Relaxed structures: ZrTe2

A uniaxial stress strained ZrTe2 along [11-20]. Positive strain is tensile. The atoms and the rest of the lattice relaxed, so that the only stress is the imposed one.

ZrTe2 (P-3m1), +1% uniaxial strain along [11-20], relaxed in rVV10 (our DFT code):
{"group": "C2/m", "cell": {"a": 6.94, "b": 4.055, "c": 6.715, "beta": 90.23}, "sites": [["Te", "4i", 0.1665, 0.5, 0.2674], ["Zr", "2a", 0, 0, 0]]}

ZrTe2 (P-3m1), +1% uniaxial strain along [11-20], relaxed in BEEF-vdW (VASP):
{"group": "C2/m", "cell": {"a": 6.91, "b": 4.036, "c": 6.95, "beta": 90.2}, "sites": [["Te", "4i", 0.1665, 0.5, 0.258], ["Zr", "2a", 0, 0, 0]]}

ZrTe2 (P-3m1), +1% uniaxial strain along [11-20], relaxed in HSE06+D3(BJ) (our DFT code):
{"group": "C2/m", "cell": {"a": 6.696, "b": 3.911, "c": 6.399, "beta": 90.22}, "sites": [["Te", "4i", 0.1665, 0.5, 0.2784], ["Zr", "2a", 0, 0, 0]]}

ZrTe2 (P-3m1), +1% uniaxial strain along [11-20], relaxed in LDA (CP2K):
{"group": "C2/m", "cell": {"a": 6.706, "b": 3.919, "c": 6.552, "beta": 90.2}, "sites": [["Te", "4i", 0.1664, 0.5, 0.2714], ["Zr", "2a", 0, 0, 0]]}

ZrTe2 (P-3m1), +2% uniaxial strain along [11-20], relaxed in rVV10 (our DFT code):
{"group": "C2/m", "cell": {"a": 6.926, "b": 4.096, "c": 6.699, "beta": 90.46}, "sites": [["Te", "4i", 0.1664, 0.5, 0.267], ["Zr", "2a", 0, 0, 0]]}

ZrTe2 (P-3m1), +2% uniaxial strain along [11-20], relaxed in BEEF-vdW (VASP):
{"group": "C2/m", "cell": {"a": 6.898, "b": 4.076, "c": 6.934, "beta": 90.42}, "sites": [["Te", "4i", 0.1663, 0.5, 0.2575], ["Zr", "2a", 0, 0, 0]]}

ZrTe2 (P-3m1), +2% uniaxial strain along [11-20], relaxed in HSE06+D3(BJ) (our DFT code):
{"group": "C2/m", "cell": {"a": 6.683, "b": 3.95, "c": 6.385, "beta": 90.46}, "sites": [["Te", "4i", 0.1665, 0.5, 0.2778], ["Zr", "2a", 0, 0, 0]]}

ZrTe2 (P-3m1), +2% uniaxial strain along [11-20], relaxed in LDA (CP2K):
{"group": "C2/m", "cell": {"a": 6.692, "b": 3.957, "c": 6.538, "beta": 90.44}, "sites": [["Te", "4i", 0.1663, 0.5, 0.2709], ["Zr", "2a", 0, 0, 0]]}

ZrTe2 (P-3m1), +3% uniaxial strain along [11-20], relaxed in r2SCAN+D3(BJ) (our DFT code):
{"group": "C2/m", "cell": {"a": 6.862, "b": 4.105, "c": 6.662, "beta": 90.66}, "sites": [["Te", "4i", 0.1662, 0.5, 0.2621], ["Zr", "2a", 0, 0, 0]]}

ZrTe2 (P-3m1), +3% uniaxial strain along [11-20], relaxed in rVV10 (our DFT code):
{"group": "C2/m", "cell": {"a": 6.912, "b": 4.136, "c": 6.683, "beta": 90.7}, "sites": [["Te", "4i", 0.1664, 0.5, 0.2665], ["Zr", "2a", 0, 0, 0]]}

ZrTe2 (P-3m1), +3% uniaxial strain along [11-20], relaxed in BEEF-vdW (VASP):
{"group": "C2/m", "cell": {"a": 6.888, "b": 4.116, "c": 6.907, "beta": 90.67}, "sites": [["Te", "4i", 0.1664, 0.5, 0.2573], ["Zr", "2a", 0, 0, 0]]}

ZrTe2 (P-3m1), +3% uniaxial strain along [11-20], relaxed in HSE06+D3(BJ) (our DFT code):
{"group": "C2/m", "cell": {"a": 6.67, "b": 3.988, "c": 6.373, "beta": 90.69}, "sites": [["Te", "4i", 0.1663, 0.5, 0.2773], ["Zr", "2a", 0, 0, 0]]}

ZrTe2 (P-3m1), +3% uniaxial strain along [11-20], relaxed in LDA (CP2K):
{"group": "C2/m", "cell": {"a": 6.678, "b": 3.996, "c": 6.524, "beta": 90.65}, "sites": [["Te", "4i", 0.1661, 0.5, 0.2703], ["Zr", "2a", 0, 0, 0]]}

ZrTe2 (P-3m1), +3% uniaxial strain along [11-20], other dimensions held, relaxed in r2SCAN+D3(BJ) (our DFT code):
{"group": "C2/m", "cell": {"a": 6.904, "b": 4.105, "c": 6.707, "beta": 90.0}, "sites": [["Te", "4i", 0.1641, 0.5, 0.7401], ["Zr", "2a", 0, 0, 0]]}

ZrTe2 (P-3m1), +3% uniaxial strain along [11-20], other dimensions held, relaxed in rVV10 (our DFT code):
{"group": "C2/m", "cell": {"a": 6.955, "b": 4.136, "c": 6.731, "beta": 90.0}, "sites": [["Te", "4i", 0.1642, 0.5, 0.7358], ["Zr", "2a", 0, 0, 0]]}

ZrTe2 (P-3m1), +3% uniaxial strain along [11-20], other dimensions held, relaxed in BEEF-vdW (VASP):
{"group": "C2/m", "cell": {"a": 6.921, "b": 4.116, "c": 6.97, "beta": 90.0}, "sites": [["Te", "4i", 0.164, 0.5, 0.7454], ["Zr", "2a", 0, 0, 0]]}

ZrTe2 (P-3m1), +3% uniaxial strain along [11-20], other dimensions held, relaxed in HSE06+D3(BJ) (our DFT code):
{"group": "C2/m", "cell": {"a": 6.707, "b": 3.988, "c": 6.408, "beta": 90.0}, "sites": [["Te", "4i", 0.1642, 0.5, 0.7244], ["Zr", "2a", 0, 0, 0]]}

ZrTe2 (P-3m1), +3% uniaxial strain along [11-20], other dimensions held, relaxed in LDA (CP2K):
{"group": "C2/m", "cell": {"a": 6.72, "b": 3.996, "c": 6.567, "beta": 90.0}, "sites": [["Te", "4i", 0.164, 0.5, 0.7319], ["Zr", "2a", 0, 0, 0]]}
